Relaxed structures: La3InO6

In La3InO6, one O atom in 24 (site 4 of 4) was replaced by P, S or As. All runs used one cell of 40 atoms, in which the atoms and the lattice relaxed.

P substituting for O (site 4 of 4) in La3InO6 (Cmc21), 1 in 24, spin-polarized, relaxed in HSE06:
40
Lattice="9.5336 0.047 -0.1053 4.8026 -6.0908 -6.0337 4.8611 5.9471 -5.839" pbc="T T T"
O 14.345 -0.588 -10.662
O 17.667 -0.28 -10.313
O 11.162 -0.208 -10.331
La 9.578 1.049 -8.855
La 16.271 -1.449 -8.837
La 12.544 -1.22 -8.68
In 14.01 2.307 -8.543
O 14.408 -2.587 -7.723
O 14.072 0.438 -7.658
O 9.413 3.425 -7.561
O 8.154 -2.995 -7.54
O 11.172 -2.745 -7.41
O 7.99 0.039 -7.306
O 11.048 0.126 -7.307
O 6.12 2.977 -7.241
O 12.728 3.285 -7.16
La 7.897 -5.241 -6.217
La 9.527 -1.3 -5.958
La 11.563 -4.653 -5.799
La 4.838 4.679 -5.828
La 6.596 1.174 -5.697
La 12.453 1.244 -5.695
In 5.027 -2.256 -5.604
In 9.496 3.615 -5.528
O 13.129 -3.284 -4.672
O 4.816 -0.419 -4.673
O 4.809 2.536 -4.569
O 10.991 -0.165 -4.457
P 7.04 -3.223 -4.431
O 10.257 -3.122 -4.393
O 7.989 2.742 -4.411
O 11.036 2.778 -4.419
O 7.992 -0.217 -4.275
La 9.52 1.222 -3.058
La 2.484 -1.811 -2.994
In 4.977 2.422 -2.576
La 6.511 -1.045 -2.531
O 1.552 -0.087 -1.486
O 5.095 0.626 -1.549
O 8.091 0.297 -1.359

P substituting for O (site 4 of 4) in La3InO6 (Cmc21), 1 in 24, spin-polarized, relaxed in PBEsol:
40
Lattice="9.4598 0.0212 -0.1125 4.7865 -6.0454 -6.0113 4.8124 5.873 -5.813" pbc="T T T"
O 14.29 -0.58 -10.603
O 17.562 -0.329 -10.277
O 11.107 -0.205 -10.306
La 16.139 -1.447 -8.803
La 9.531 1.034 -8.821
La 12.458 -1.268 -8.655
In 13.89 2.219 -8.52
O 14.3 -2.64 -7.716
O 14.03 0.342 -7.608
O 8.09 -2.99 -7.5
O 9.34 3.33 -7.548
O 11.105 -2.766 -7.368
O 7.945 0.026 -7.279
O 10.989 0.072 -7.291
O 6.071 2.939 -7.206
O 12.604 3.198 -7.118
La 7.853 -5.186 -6.196
La 9.447 -1.334 -5.945
La 11.475 -4.66 -5.775
La 4.791 4.622 -5.808
La 6.539 1.144 -5.69
La 12.351 1.193 -5.673
In 5.005 -2.234 -5.591
In 9.426 3.572 -5.512
O 13.033 -3.29 -4.657
O 4.754 -0.413 -4.61
O 4.769 2.502 -4.578
P 7.022 -3.187 -4.419
O 10.204 -3.123 -4.392
O 10.888 -0.187 -4.448
O 7.902 2.723 -4.376
O 10.96 2.726 -4.388
O 7.92 -0.246 -4.272
La 2.482 -1.785 -2.99
La 9.445 1.192 -3.048
In 4.925 2.374 -2.582
La 6.449 -1.062 -2.529
O 1.528 -0.083 -1.492
O 5.029 0.569 -1.547
O 8.019 0.262 -1.363

P substituting for O (site 4 of 4) in La3InO6 (Cmc21), 1 in 24, spin-polarized, relaxed in r2SCAN:
40
Lattice="9.5402 0.0366 -0.1099 4.8152 -6.0963 -6.0551 4.8606 5.94 -5.8576" pbc="T T T"
O 14.399 -0.584 -10.698
O 11.187 -0.221 -10.373
O 17.695 -0.307 -10.346
La 16.27 -1.439 -8.864
La 9.6 1.049 -8.882
La 12.557 -1.256 -8.716
In 14.023 2.274 -8.579
O 14.416 -2.633 -7.753
O 14.136 0.392 -7.687
O 8.16 -2.999 -7.568
O 9.424 3.392 -7.587
O 11.183 -2.773 -7.434
O 8.006 0.042 -7.327
O 11.073 0.104 -7.338
O 6.128 2.973 -7.271
O 12.735 3.251 -7.186
La 7.909 -5.235 -6.237
La 9.528 -1.322 -5.981
La 11.566 -4.68 -5.816
La 4.839 4.671 -5.846
La 6.6 1.173 -5.725
La 12.458 1.228 -5.712
In 5.032 -2.257 -5.628
In 9.51 3.617 -5.55
O 13.141 -3.302 -4.694
O 4.79 -0.431 -4.663
O 4.812 2.531 -4.594
O 10.989 -0.174 -4.477
P 7.054 -3.215 -4.45
O 10.27 -3.138 -4.415
O 7.986 2.766 -4.42
O 11.047 2.773 -4.43
O 7.989 -0.221 -4.294
La 9.527 1.221 -3.062
La 2.506 -1.799 -3.01
In 4.968 2.413 -2.595
La 6.507 -1.055 -2.543
O 5.074 0.604 -1.57
O 1.55 -0.08 -1.496
O 8.089 0.284 -1.364

S substituting for O (site 4 of 4) in La3InO6 (Cmc21), 1 in 24, relaxed in HSE06:
40
Lattice="9.5069 -0.0587 -0.0108 4.797 -6.1394 -5.9586 4.7233 5.8924 -5.7673" pbc="T T T"
O 14.328 -0.726 -10.444
O 11.072 -0.4 -10.151
O 17.57 -0.459 -10.09
La 9.501 0.978 -8.736
La 16.171 -1.604 -8.587
La 12.401 -1.452 -8.529
In 14.089 2.09 -8.36
O 14.252 -2.766 -7.56
O 8.078 -3.063 -7.433
O 14.035 0.232 -7.442
O 9.443 3.241 -7.406
O 11.073 -2.988 -7.289
O 6.183 2.963 -7.272
O 7.907 -0.054 -7.165
O 10.933 -0.046 -7.172
O 12.704 3.087 -7.165
La 7.9 -5.164 -5.867
La 9.387 -1.443 -5.802
La 4.76 4.645 -5.756
La 11.491 -4.837 -5.632
In 4.713 -2.235 -5.564
La 12.343 1.085 -5.601
La 6.582 1.171 -5.599
In 9.468 3.551 -5.391
O 9.679 -3.618 -4.593
S 6.684 -3.102 -4.494
O 4.572 -0.447 -4.538
O 4.751 2.485 -4.538
O 12.849 -3.351 -4.414
O 10.934 -0.355 -4.28
O 7.917 2.727 -4.313
O 10.989 2.652 -4.304
O 7.963 -0.164 -4.174
La 9.518 1.135 -2.92
La 2.826 -1.47 -2.79
La 6.584 -1.151 -2.485
In 4.844 2.264 -2.531
O 4.883 0.412 -1.579
O 1.59 0.025 -1.377
O 8.067 0.167 -1.251

S substituting for O (site 4 of 4) in La3InO6 (Cmc21), 1 in 24, relaxed in PBEsol:
40
Lattice="9.4343 -0.0742 -0.0172 4.7746 -6.1091 -5.9376 4.6812 5.8337 -5.7325" pbc="T T T"
O 14.243 -0.73 -10.369
O 17.448 -0.49 -10.053
O 10.99 -0.412 -10.107
La 9.444 0.957 -8.702
La 16.037 -1.605 -8.549
La 12.308 -1.491 -8.5
In 13.981 2.02 -8.326
O 14.141 -2.808 -7.545
O 8.001 -3.07 -7.386
O 13.977 0.149 -7.387
O 9.377 3.163 -7.387
O 10.985 -3.007 -7.249
O 6.137 2.93 -7.218
O 7.865 -0.071 -7.138
O 10.867 -0.089 -7.146
O 12.587 3.019 -7.129
La 7.847 -5.141 -5.844
La 9.32 -1.461 -5.783
La 4.712 4.593 -5.727
La 11.417 -4.83 -5.619
La 6.533 1.14 -5.579
La 12.249 1.054 -5.581
In 4.686 -2.201 -5.549
In 9.399 3.52 -5.372
O 9.614 -3.616 -4.595
S 6.666 -3.077 -4.49
O 4.572 -0.421 -4.48
O 4.708 2.458 -4.537
O 12.755 -3.343 -4.388
O 10.861 -0.369 -4.267
O 10.925 2.619 -4.275
O 7.842 2.702 -4.277
O 7.917 -0.178 -4.167
La 9.454 1.115 -2.91
La 2.822 -1.452 -2.767
La 6.528 -1.153 -2.495
In 4.778 2.214 -2.528
O 4.805 0.348 -1.572
O 1.563 0.021 -1.374
O 7.998 0.147 -1.256

S substituting for O (site 4 of 4) in La3InO6 (Cmc21), 1 in 24, relaxed in r2SCAN:
40
Lattice="9.5196 -0.0715 -0.0147 4.8141 -6.1537 -5.9819 4.724 5.8851 -5.7812" pbc="T T T"
O 14.363 -0.744 -10.466
O 11.089 -0.418 -10.184
O 17.599 -0.488 -10.123
La 9.522 0.969 -8.762
La 16.185 -1.617 -8.612
La 12.418 -1.491 -8.567
In 14.118 2.049 -8.389
O 14.264 -2.815 -7.589
O 8.086 -3.09 -7.462
O 14.097 0.18 -7.459
O 9.46 3.201 -7.429
O 11.081 -3.026 -7.316
O 6.193 2.953 -7.288
O 7.93 -0.065 -7.186
O 10.961 -0.073 -7.198
O 12.719 3.048 -7.197
La 7.916 -5.177 -5.888
La 9.404 -1.466 -5.821
La 4.758 4.634 -5.768
La 11.517 -4.859 -5.656
In 4.712 -2.219 -5.594
La 12.358 1.072 -5.622
La 6.592 1.156 -5.619
In 9.481 3.548 -5.412
O 9.701 -3.638 -4.613
O 4.752 2.482 -4.557
S 6.698 -3.097 -4.536
O 4.6 -0.438 -4.535
O 12.87 -3.359 -4.431
O 10.958 -0.372 -4.296
O 11.009 2.646 -4.32
O 7.92 2.732 -4.323
O 7.985 -0.173 -4.189
La 9.536 1.128 -2.925
La 2.844 -1.463 -2.789
La 6.591 -1.164 -2.505
In 4.831 2.239 -2.546
O 4.857 0.374 -1.593
O 1.584 0.026 -1.379
O 8.07 0.153 -1.258

As substituting for O (site 4 of 4) in La3InO6 (Cmc21), 1 in 24, spin-polarized, relaxed in HSE06:
40
Lattice="9.5571 0.0481 -0.0891 4.8035 -6.1124 -6.0463 4.8635 5.9463 -5.8277" pbc="T T T"
O 14.346 -0.616 -10.663
O 17.686 -0.302 -10.293
O 11.163 -0.237 -10.333
La 16.306 -1.493 -8.819
La 9.572 1.024 -8.85
La 12.564 -1.212 -8.679
In 14.063 2.3 -8.504
O 14.412 -2.594 -7.727
O 8.172 -3.032 -7.571
O 14.097 0.427 -7.629
O 9.422 3.434 -7.542
O 11.19 -2.748 -7.402
O 7.997 0.011 -7.295
O 11.061 0.126 -7.303
O 6.145 2.965 -7.225
O 12.766 3.286 -7.132
La 7.919 -5.297 -6.269
La 9.549 -1.311 -5.952
La 11.582 -4.668 -5.789
La 4.844 4.677 -5.814
La 6.599 1.157 -5.685
La 12.468 1.241 -5.676
In 4.986 -2.242 -5.624
In 9.5 3.603 -5.505
O 13.149 -3.305 -4.663
O 4.766 -0.423 -4.666
O 4.817 2.529 -4.567
As 7.072 -3.237 -4.457
O 10.995 -0.171 -4.452
O 10.299 -3.122 -4.372
O 7.993 2.725 -4.398
O 11.046 2.773 -4.4
O 7.992 -0.223 -4.255
La 2.489 -1.818 -3.011
La 9.525 1.215 -3.046
In 5.016 2.436 -2.576
La 6.528 -1.05 -2.496
O 1.546 -0.099 -1.502
O 5.133 0.639 -1.544
O 8.11 0.299 -1.334

As substituting for O (site 4 of 4) in La3InO6 (Cmc21), 1 in 24, spin-polarized, relaxed in PBEsol:
40
Lattice="9.483 0.0235 -0.0974 4.7873 -6.065 -6.0223 4.8162 5.8723 -5.8009" pbc="T T T"
O 14.298 -0.605 -10.601
O 17.584 -0.349 -10.256
O 11.112 -0.232 -10.309
La 16.173 -1.484 -8.782
La 9.527 1.012 -8.815
La 12.478 -1.262 -8.655
In 13.947 2.211 -8.478
O 14.304 -2.649 -7.721
O 14.061 0.326 -7.579
O 8.11 -3.021 -7.524
O 9.351 3.336 -7.529
O 11.124 -2.767 -7.359
O 7.953 0.002 -7.268
O 11.005 0.074 -7.287
O 6.098 2.928 -7.187
O 12.643 3.198 -7.095
La 7.872 -5.243 -6.244
La 9.47 -1.343 -5.94
La 11.493 -4.674 -5.764
La 4.797 4.619 -5.793
La 6.544 1.127 -5.675
La 12.366 1.193 -5.653
In 4.959 -2.214 -5.613
In 9.431 3.561 -5.49
O 13.051 -3.308 -4.648
O 4.705 -0.416 -4.596
O 4.774 2.494 -4.576
As 7.051 -3.195 -4.448
O 10.243 -3.122 -4.371
O 10.894 -0.192 -4.443
O 7.905 2.712 -4.36
O 10.972 2.722 -4.368
O 7.922 -0.249 -4.251
La 2.487 -1.79 -3.006
La 9.451 1.188 -3.035
In 4.962 2.39 -2.581
La 6.465 -1.064 -2.496
O 1.52 -0.094 -1.506
O 5.066 0.585 -1.541
O 8.037 0.264 -1.339

As substituting for O (site 4 of 4) in La3InO6 (Cmc21), 1 in 24, spin-polarized, relaxed in r2SCAN:
40
Lattice="9.5639 0.0375 -0.0953 4.8175 -6.1143 -6.0671 4.864 5.9361 -5.8463" pbc="T T T"
O 14.407 -0.609 -10.698
O 11.193 -0.246 -10.377
O 17.719 -0.329 -10.328
La 9.595 1.026 -8.876
La 16.306 -1.479 -8.847
La 12.579 -1.249 -8.717
In 14.078 2.264 -8.541
O 14.423 -2.642 -7.759
O 14.167 0.377 -7.657
O 8.183 -3.032 -7.595
O 9.433 3.397 -7.569
O 11.204 -2.774 -7.426
O 8.013 0.015 -7.317
O 11.088 0.103 -7.335
O 6.154 2.96 -7.253
O 12.775 3.248 -7.161
La 7.932 -5.285 -6.29
La 9.551 -1.333 -5.976
La 11.586 -4.694 -5.806
La 4.847 4.667 -5.833
In 4.991 -2.241 -5.651
La 6.603 1.154 -5.714
La 12.473 1.227 -5.694
In 9.513 3.604 -5.528
O 13.162 -3.32 -4.687
O 4.744 -0.436 -4.652
O 4.818 2.522 -4.593
As 7.084 -3.23 -4.472
O 10.994 -0.181 -4.473
O 10.314 -3.138 -4.395
O 7.987 2.752 -4.404
O 11.057 2.766 -4.412
O 7.99 -0.228 -4.275
La 9.532 1.215 -3.051
La 2.51 -1.804 -3.027
In 5.008 2.427 -2.595
La 6.523 -1.06 -2.51
O 5.112 0.618 -1.566
O 1.544 -0.09 -1.512
O 8.109 0.284 -1.341
